Relaxed structures: MgZn2O3

One point defect at a time was put into MgZn2O3: O vacancy (site 2 of 6); Mg vacancy (site 1 of 2); Zn vacancy (site 1 of 4). The perfect cell has 24 atoms. Its lattice was held, and the atoms relaxed.

MgZn2O3 (P1), relaxed in PBE (VASP):
24
Lattice="-0.0001 -3.2982 5.2494 0.0001 -3.2982 -5.2494 8.541 1.6491 -0.0001" pbc="T T T"
O 1.911 -3.299 -4.629
Zn 1.898 -3.299 -2.618
Zn 7.589 -3.298 -2.628
Zn 4.745 -1.649 -2.647
O 0.948 -4.948 -1.994
O 3.802 -3.298 -1.988
O 0.948 -1.649 -1.994
O 6.643 -1.649 -1.984
Zn 0.938 -4.948 0.025
Mg 6.652 -4.947 0.016
Mg 3.802 -3.298 0.014
Zn 0.938 -1.649 0.025
Mg 6.652 -1.649 0.016
Mg 3.802 0 0.014
O 4.749 -4.947 0.592
O 1.911 -3.299 0.62
O 7.57 -3.298 0.613
O 4.749 -1.649 0.592
O 7.57 0 0.613
Zn 1.898 -3.299 2.631
Zn 7.588 -3.298 2.621
Zn 4.744 -1.649 2.602
O 3.802 -3.298 3.262
O 6.643 -1.649 3.266

A neutral O vacancy (site 2 of 6) in MgZn2O3 (P1), 24-atom cell, relaxed in PBE (VASP):
23
Lattice="-0.0001 -3.2982 5.2494 0.0001 -3.2982 -5.2494 8.541 1.6491 -0.0001" pbc="T T T"
Zn 4.99 -1.644 -2.681
Zn 1.918 -3.267 -2.65
Zn 7.51 -2.965 -2.585
Zn 7.484 -0.344 -2.585
O 0.913 -4.918 -2.035
O 3.838 -3.219 -2.006
O 0.867 -1.676 -2.017
Mg 6.676 -4.948 -0.187
Zn 0.939 -4.943 -0.005
Mg 3.819 -3.286 0.009
Zn 0.939 -1.651 0.013
Mg 3.826 -0.016 -0.016
O 4.796 -4.95 0.505
O 7.581 -3.361 0.583
O 1.916 -3.301 0.603
O 4.729 -1.648 0.636
O 1.933 0.005 0.584
O 7.579 0.064 0.593
Mg 6.682 -1.65 0.777
Zn 1.834 -3.322 2.616
Zn 4.613 -1.653 2.663
O 6.666 -1.651 2.989
O 3.801 -3.374 3.222

A neutral Mg vacancy (site 1 of 2) in MgZn2O3 (P1), 24-atom cell, spin-polarized, relaxed in PBE (VASP):
23
Lattice="-0.0001 -3.2982 5.2494 0.0001 -3.2982 -5.2494 8.541 1.6491 -0.0001" pbc="T T T"
O 1.93 -3.29 -4.642
Zn 1.897 -3.302 -2.641
Zn 7.58 -3.323 -2.616
Zn 4.726 -1.655 -2.64
O 6.638 -1.651 -2.185
O 0.955 -4.954 -1.991
O 3.797 -3.307 -1.999
O 0.962 -1.645 -1.986
Zn 0.933 -4.945 0.021
Mg 6.597 -4.941 0.049
Mg 3.799 -3.31 -0.008
Zn 0.951 -1.651 0.028
Mg 3.82 0.01 -0.016
O 4.711 -4.945 0.591
O 1.901 -3.307 0.611
O 7.683 -3.451 0.71
O 4.542 -1.652 0.663
O 7.689 0.163 0.702
Zn 1.912 -3.297 2.618
Zn 7.583 -3.275 2.646
Zn 4.785 -1.647 2.559
O 3.809 -3.293 3.245
O 6.641 -1.647 3.305

A neutral Zn vacancy (site 1 of 4) in MgZn2O3 (P1), 24-atom cell, spin-polarized, relaxed in PBE (VASP):
23
Lattice="-0.0001 -3.2982 5.2494 0.0001 -3.2982 -5.2494 8.541 1.6491 -0.0001" pbc="T T T"
O 1.92 -3.295 -4.63
Zn 4.753 -1.647 -2.65
Zn 1.897 -3.302 -2.635
O 3.815 -3.29 -1.998
O 0.979 -1.655 -2.004
O 1.15 -4.946 -1.94
O 6.547 -1.485 -1.931
Zn 0.915 -4.951 0
Mg 6.653 -4.936 0.042
Mg 3.79 -3.299 0.014
Zn 0.933 -1.644 0.046
Mg 3.809 0.002 0.005
Mg 6.651 -1.654 0.063
O 7.598 0.005 0.433
O 4.737 -4.94 0.597
O 1.903 -3.3 0.616
O 7.587 -3.299 0.634
O 4.73 -1.655 0.605
Zn 1.869 -3.296 2.61
Zn 7.612 -3.303 2.641
Zn 4.739 -1.653 2.609
O 3.769 -3.308 3.239
O 6.548 -1.812 3.301
